Relaxed structures: Hf6TiN7

One point defect at a time was put into Hf6TiN7: N vacancy (next to 6 Hf); Ti-on-Hf antisite; H interstitial. The perfect cell has 28 atoms. Its lattice was held, and the atoms relaxed.

A neutral N vacancy (next to 6 Hf) in Hf6TiN7 (R-3), 28-atom cell, relaxed in r2SCAN:
{"group": "R-3", "cell": {"a": 8.404, "c": 15.58}, "sites": [["Hf", "18f", 0.0489, 0.808, 0.9151], ["Hf", "18f", 0.0513, 0.8096, 0.4148], ["N", "3a", 0, 0, 0], ["N", "18f", 0.0462, 0.8126, 0.1666], ["N", "18f", 0.0489, 0.8097, 0.6679], ["Ti", "6c", 0, 0, 0.2521]]}

A neutral N vacancy (next to 6 Hf) in Hf6TiN7 (R-3), 28-atom cell, relaxed in PBEsol:
{"group": "R-3", "cell": {"a": 8.357, "c": 15.488}, "sites": [["Hf", "18f", 0.0494, 0.8091, 0.9153], ["Hf", "18f", 0.0507, 0.807, 0.4143], ["N", "3a", 0, 0, 0], ["N", "18f", 0.0475, 0.8126, 0.1671], ["N", "18f", 0.048, 0.8114, 0.6674], ["Ti", "6c", 0, 0, 0.2505]]}

A neutral Ti-on-Hf antisite in Hf6TiN7 (R-3), 28-atom cell, relaxed in r2SCAN:
28
Lattice="4.2021 -2.4261 5.1934 -4.2021 -2.4261 5.1934 0 -4.8521 -5.1934" pbc="T T T"
N -0.006 -4.848 -1.298
Hf 1.234 -6.258 -0.016
Hf -1.801 -5.222 0.017
Hf 0.603 -3.113 0.05
N 2.406 -7.631 1.313
N -0.59 -6.574 1.301
N -3.601 -5.559 1.3
N 1.794 -4.495 1.296
N -1.217 -3.472 1.299
N 1.208 -1.378 1.298
Hf 0.558 -7.985 2.613
Hf -2.395 -6.942 2.595
Hf 2.974 -5.867 2.572
Ti 0.051 -4.81 2.608
Hf -3.016 -3.787 2.628
Hf -0.55 -1.763 2.572
Ti 2.398 -2.823 2.652
N -1.207 -8.325 3.884
N 1.196 -6.241 3.899
N -1.793 -5.203 3.88
N 3.618 -4.163 3.896
N 0.591 -3.119 3.897
N -2.398 -2.074 3.896
Hf 1.824 -4.458 5.133
Ti 4.15 -2.404 5.126
Hf -0.594 -6.574 5.205
Hf -1.235 -3.495 5.196
N -0.003 -4.852 6.491

A neutral Ti-on-Hf antisite in Hf6TiN7 (R-3), 28-atom cell, relaxed in PBEsol:
28
Lattice="4.1785 -2.4124 5.1628 -4.1785 -2.4124 5.1628 0 -4.8249 -5.1628" pbc="T T T"
N -0.003 -4.82 -1.291
Hf 1.22 -6.217 -0.01
Hf -1.792 -5.188 0.015
Hf 0.598 -3.092 0.038
N 2.405 -7.583 1.294
N -0.583 -6.53 1.299
N -3.586 -5.537 1.287
N 1.777 -4.462 1.304
N -1.197 -3.458 1.298
N 1.201 -1.374 1.292
Hf 0.564 -7.937 2.596
Hf -2.379 -6.903 2.577
Hf 2.96 -5.836 2.564
Ti 0.035 -4.793 2.588
Hf -2.995 -3.773 2.605
Ti 2.389 -2.797 2.628
Hf -0.555 -1.747 2.563
N -1.196 -8.299 3.864
N 1.181 -6.195 3.868
N -1.775 -5.17 3.857
N 3.587 -4.117 3.873
N 0.602 -3.11 3.858
N -2.397 -2.066 3.878
Hf 1.807 -4.444 5.118
Ti 4.139 -2.395 5.107
Hf -0.593 -6.544 5.17
Hf -1.219 -3.467 5.163
N -0.015 -4.829 6.46

A neutral H interstitial in Hf6TiN7 (R-3), 28-atom cell, relaxed in r2SCAN:
29
Lattice="4.2021 -2.4261 5.1934 -4.2021 -2.4261 5.1934 0 -4.8521 -5.1934" pbc="T T T"
N -0.009 -4.857 -1.285
Hf 1.219 -6.237 0.018
Hf -1.836 -5.19 0.023
Hf 0.605 -3.105 0.004
N 2.402 -7.638 1.298
N -0.604 -6.567 1.288
N -3.644 -5.694 1.323
N 1.809 -4.503 1.285
N -1.056 -3.471 1.349
N 1.199 -1.379 1.305
Hf 0.577 -7.975 2.625
Hf -2.384 -6.912 2.592
Hf 2.996 -5.897 2.579
Ti -0.005 -4.827 2.63
Hf -2.987 -3.792 2.595
Hf 2.399 -2.811 2.635
Hf -0.592 -1.739 2.586
N 1.187 -6.217 3.745
N -1.204 -8.31 3.908
N -1.789 -5.208 3.893
N 3.611 -4.17 3.9
N 0.602 -3.123 3.91
N -2.403 -2.061 3.9
Ti 4.178 -2.438 5.138
Hf -0.543 -6.585 5.188
Hf 1.803 -4.517 5.188
Hf -1.228 -3.468 5.151
H 1.206 -6.23 5.852
N -0.101 -4.751 6.529

A neutral H interstitial in Hf6TiN7 (R-3), 28-atom cell, relaxed in PBEsol:
29
Lattice="4.1785 -2.4124 5.1628 -4.1785 -2.4124 5.1628 0 -4.8249 -5.1628" pbc="T T T"
N -0.011 -4.827 -1.279
Hf 1.21 -6.201 0.012
Hf -1.818 -5.167 0.019
Hf 0.603 -3.091 0.005
N 2.397 -7.593 1.284
N -0.596 -6.519 1.289
N -3.622 -5.653 1.305
N 1.789 -4.48 1.288
N -1.062 -3.455 1.344
N 1.185 -1.364 1.288
Hf 0.577 -7.922 2.599
Hf -2.376 -6.88 2.58
Hf 2.979 -5.865 2.564
Ti -0.001 -4.808 2.596
Hf -2.971 -3.778 2.579
Hf 2.381 -2.783 2.613
Hf -0.585 -1.728 2.576
N 1.173 -6.174 3.736
N -1.183 -8.275 3.891
N -1.768 -5.169 3.861
N 3.592 -4.132 3.879
N 0.595 -3.122 3.881
N -2.405 -2.058 3.878
Hf -1.218 -3.442 5.134
Ti 4.157 -2.427 5.132
Hf -0.555 -6.548 5.156
Hf 1.795 -4.489 5.158
H 1.201 -6.199 5.816
N -0.086 -4.739 6.488
